Relaxed structures: WS2

In a sheet of WS2, one S atom in 24 was replaced by N, P or Br. All runs used one cell of 36 atoms, in which the atoms and the in-plane lattice relaxed.

N substituting for S in a sheet of WS2, 1 in 24, spin-polarized, relaxed in PBEsol:
36
Lattice="9.4178 5.4374 0 -9.4178 5.4374 0 0 0 16.1496" pbc="T T F"
S -3.093 1.811 6.497
S 3.093 1.811 6.497
S -4.712 4.533 6.476
S -1.545 4.492 6.497
S 1.545 4.492 6.497
S 4.712 4.533 6.476
S -7.87 4.572 6.497
S 7.87 4.572 6.497
S -3.139 7.25 6.471
S 0 7.247 6.476
S 3.139 7.25 6.471
N 0 1.812 7.098
W -6.284 3.628 8.042
W 6.284 3.628 8.042
W -4.714 6.347 8.042
W -1.57 6.338 8.042
W 1.57 6.338 8.042
W 4.714 6.347 8.042
W -1.503 0.945 8.093
W 1.503 0.945 8.093
W 0 3.548 8.093
W -3.142 3.627 8.053
W 3.142 3.627 8.053
W 0 9.059 8.053
S -4.717 4.536 9.611
S -1.572 4.535 9.62
S 1.572 4.535 9.62
S 4.717 4.536 9.611
S -3.139 7.25 9.604
S 0 7.24 9.611
S 3.139 7.25 9.604
S -6.274 7.25 9.62
S 6.274 7.25 9.62
S -1.571 9.965 9.62
S 1.571 9.965 9.62
S 0 1.812 9.792

P substituting for S in a sheet of WS2, 1 in 24, spin-polarized, relaxed in PBEsol:
36
Lattice="9.4584 5.4608 0 -9.4584 5.4608 0 0 0 16.1496" pbc="T T F"
S -3.151 1.823 6.513
P 0 1.82 6.47
S 3.151 1.823 6.513
S -1.578 4.548 6.513
S 1.578 4.548 6.513
S -4.736 4.555 6.512
S 4.736 4.555 6.512
S -3.153 7.281 6.513
S 0 7.273 6.512
S 3.153 7.281 6.513
S -1.573 10.012 6.513
S 1.573 10.012 6.513
W -1.571 0.913 8.075
W 1.571 0.913 8.075
W -3.16 3.645 8.074
W 0 3.635 8.075
W 3.16 3.645 8.074
W -4.73 6.374 8.078
W -1.579 6.369 8.078
W 1.579 6.369 8.078
W 4.73 6.374 8.078
W -3.149 9.1 8.078
W 0 9.093 8.074
W 3.149 9.1 8.078
S -3.156 1.829 9.639
S 0 1.82 9.644
S 3.156 1.829 9.639
S -1.586 4.55 9.639
S 1.586 4.55 9.639
S -4.733 4.553 9.639
S 4.733 4.553 9.639
S -3.153 7.281 9.639
S 0 7.277 9.639
S 3.153 7.281 9.639
S -1.571 10.004 9.639
S 1.571 10.004 9.639

Br substituting for S in a sheet of WS2, 1 in 24, spin-polarized, relaxed in PBEsol:
36
Lattice="9.4448 5.4529 0 -9.4448 5.4529 0 0 0 16.1496" pbc="T T F"
Br 0 1.818 6.197
S -4.71 4.537 6.53
S 4.71 4.537 6.53
S -1.583 4.571 6.507
S 1.583 4.571 6.507
S -6.269 7.265 6.507
S -3.148 7.271 6.524
S 0 7.285 6.53
S 3.148 7.271 6.524
S 6.269 7.265 6.507
S -1.593 9.976 6.507
S 1.593 9.976 6.507
W -3.126 3.622 8.085
W 3.126 3.622 8.085
W 0 3.684 8.073
W -7.828 6.337 8.073
W 7.828 6.337 8.073
W -4.72 6.362 8.091
W -1.576 6.364 8.091
W 1.576 6.364 8.091
W 4.72 6.362 8.091
W -3.15 9.086 8.091
W 0 9.114 8.085
W 3.15 9.086 8.091
S 0 1.818 9.572
S -4.708 4.536 9.652
S -1.561 4.547 9.658
S 1.561 4.547 9.658
S 4.708 4.536 9.652
S -7.861 4.554 9.658
S 7.861 4.554 9.658
S -6.3 7.258 9.658
S -3.148 7.271 9.662
S 0 7.287 9.652
S 3.148 7.271 9.662
S 6.3 7.258 9.658
